Relaxed structures: SrHOCl

Biaxial strain was applied to SrHOCl in the (11-20) plane. Positive strain is tensile. The atoms and the rest of the lattice relaxed, so that the only stress is the imposed one.

SrHOCl (P63mc), relaxed in MS-PBEl (VASP):
{"group": "P6_3mc", "cell": {"a": 4.217, "c": 10.184}, "sites": [["Cl", "2b", "1/3", "2/3", 0.3098], ["H", "2a", 0, 0, 0.156], ["O", "2a", 0, 0, 0.0606], ["Sr", "2b", "1/3", "2/3", 0.9955]]}

SrHOCl (P63mc), +0.75% biaxial strain in the (11-20) plane, relaxed in HSE06 (VASP):
{"group": "Cmc2_1", "cell": {"a": 4.137, "b": 7.261, "c": 10.106}, "sites": [["Cl", "4a", 0, 0.3331, 0.1907], ["H", "4a", 0, 0.0017, 0.3434], ["O", "4a", 0, 0.0018, 0.439], ["Sr", "4a", 0, 0.3336, 0.5051]]}

SrHOCl (P63mc), +0.75% biaxial strain in the (11-20) plane, relaxed in PBEsol (VASP):
{"group": "Cmc2_1", "cell": {"a": 4.091, "b": 7.181, "c": 9.926}, "sites": [["Cl", "4a", 0, 0.3334, 0.1935], ["H", "4a", 0, 0.0017, 0.34], ["O", "4a", 0, 0.0021, 0.4388], ["Sr", "4a", 0, 0.3337, 0.5059]]}

SrHOCl (P63mc), +0.75% biaxial strain in the (11-20) plane, relaxed in r2SCAN (VASP):
{"group": "Cmc2_1", "cell": {"a": 4.13, "b": 7.249, "c": 10.014}, "sites": [["Cl", "4a", 0, 0.3333, 0.1925], ["H", "4a", 0, 0.0018, 0.3418], ["O", "4a", 0, 0.0021, 0.4386], ["Sr", "4a", 0, 0.3338, 0.5052]]}

SrHOCl (P63mc), +0.75% biaxial strain in the (11-20) plane, relaxed in MS-PBEl (VASP):
{"group": "Cmc2_1", "cell": {"a": 4.195, "b": 7.359, "c": 10.261}, "sites": [["Cl", "4a", 0, 0.3331, 0.1894], ["H", "4a", 0, 0.0015, 0.3448], ["O", "4a", 0, 0.0016, 0.4395], ["Sr", "4a", 0, 0.3336, 0.5046]]}

SrHOCl (P63mc), +1.5% biaxial strain in the (11-20) plane, relaxed in HSE06 (VASP):
{"group": "Cmc2_1", "cell": {"a": 4.116, "b": 7.315, "c": 10.181}, "sites": [["Cl", "4a", 0, 0.3329, 0.1899], ["H", "4a", 0, 0.0032, 0.3442], ["O", "4a", 0, 0.0034, 0.4391], ["Sr", "4a", 0, 0.3338, 0.5051]]}

SrHOCl (P63mc), +1.5% biaxial strain in the (11-20) plane, relaxed in PBEsol (VASP):
{"group": "Cmc2_1", "cell": {"a": 4.068, "b": 7.234, "c": 10.0}, "sites": [["Cl", "4a", 0, 0.3336, 0.1929], ["H", "4a", 0, 0.0031, 0.3407], ["O", "4a", 0, 0.0038, 0.4388], ["Sr", "4a", 0, 0.3339, 0.5058]]}

SrHOCl (P63mc), +1.5% biaxial strain in the (11-20) plane, relaxed in r2SCAN (VASP):
{"group": "Cmc2_1", "cell": {"a": 4.107, "b": 7.303, "c": 10.089}, "sites": [["Cl", "4a", 0, 0.3331, 0.1919], ["H", "4a", 0, 0.0036, 0.3425], ["O", "4a", 0, 0.004, 0.4386], ["Sr", "4a", 0, 0.3342, 0.5051]]}

SrHOCl (P63mc), +1.5% biaxial strain in the (11-20) plane, relaxed in MS-PBEl (VASP):
{"group": "Cmc2_1", "cell": {"a": 4.175, "b": 7.414, "c": 10.337}, "sites": [["Cl", "4a", 0, 0.3327, 0.1884], ["H", "4a", 0, 0.0029, 0.3455], ["O", "4a", 0, 0.003, 0.4396], ["Sr", "4a", 0, 0.3338, 0.5047]]}

SrHOCl (P63mc), +2.25% biaxial strain in the (11-20) plane, relaxed in HSE06 (VASP):
{"group": "Cmc2_1", "cell": {"a": 4.096, "b": 7.369, "c": 10.257}, "sites": [["Cl", "4a", 0, 0.3324, 0.189], ["H", "4a", 0, 0.0049, 0.3449], ["O", "4a", 0, 0.0051, 0.4391], ["Sr", "4a", 0, 0.3343, 0.5052]]}

SrHOCl (P63mc), +2.25% biaxial strain in the (11-20) plane, relaxed in PBEsol (VASP):
{"group": "Cmc2_1", "cell": {"a": 4.046, "b": 7.288, "c": 10.073}, "sites": [["Cl", "4a", 0, 0.3338, 0.1922], ["H", "4a", 0, 0.0041, 0.3414], ["O", "4a", 0, 0.005, 0.4389], ["Sr", "4a", 0, 0.3337, 0.5057]]}

SrHOCl (P63mc), +2.25% biaxial strain in the (11-20) plane, relaxed in r2SCAN (VASP):
{"group": "Cmc2_1", "cell": {"a": 4.085, "b": 7.357, "c": 10.163}, "sites": [["Cl", "4a", 0, 0.3331, 0.1913], ["H", "4a", 0, 0.005, 0.3432], ["O", "4a", 0, 0.0055, 0.4386], ["Sr", "4a", 0, 0.3343, 0.5051]]}

SrHOCl (P63mc), +2.25% biaxial strain in the (11-20) plane, relaxed in MS-PBEl (VASP):
{"group": "Cmc2_1", "cell": {"a": 4.155, "b": 7.469, "c": 10.414}, "sites": [["Cl", "4a", 0, 0.3321, 0.1875], ["H", "4a", 0, 0.0045, 0.3463], ["O", "4a", 0, 0.0046, 0.4397], ["Sr", "4a", 0, 0.3342, 0.5048]]}

SrHOCl (P63mc), +2.25% biaxial strain in the (11-20) plane, other dimensions held, relaxed in HSE06 (VASP):
{"group": "Cmc2_1", "cell": {"a": 4.161, "b": 7.369, "c": 10.257}, "sites": [["Cl", "4a", 0, 0.3329, 0.1881], ["H", "4a", 0, 0.0024, 0.3457], ["O", "4a", 0, 0.0025, 0.4399], ["Sr", "4a", 0, 0.3336, 0.5046]]}

SrHOCl (P63mc), +2.25% biaxial strain in the (11-20) plane, other dimensions held, relaxed in PBEsol (VASP):
{"group": "Cmc2_1", "cell": {"a": 4.115, "b": 7.288, "c": 10.073}, "sites": [["Cl", "4a", 0, 0.3331, 0.1912], ["H", "4a", 0, 0.0027, 0.3423], ["O", "4a", 0, 0.003, 0.4397], ["Sr", "4a", 0, 0.3338, 0.505]]}

SrHOCl (P63mc), +2.25% biaxial strain in the (11-20) plane, other dimensions held, relaxed in r2SCAN (VASP):
{"group": "Cmc2_1", "cell": {"a": 4.154, "b": 7.357, "c": 10.163}, "sites": [["Cl", "4a", 0, 0.333, 0.1903], ["H", "4a", 0, 0.0028, 0.344], ["O", "4a", 0, 0.0031, 0.4394], ["Sr", "4a", 0, 0.3339, 0.5044]]}

SrHOCl (P63mc), +2.25% biaxial strain in the (11-20) plane, other dimensions held, relaxed in MS-PBEl (VASP):
{"group": "Cmc2_1", "cell": {"a": 4.217, "b": 7.469, "c": 10.414}, "sites": [["Cl", "4a", 0, 0.3327, 0.1866], ["H", "4a", 0, 0.0022, 0.3469], ["O", "4a", 0, 0.0022, 0.4403], ["Sr", "4a", 0, 0.3334, 0.5043]]}
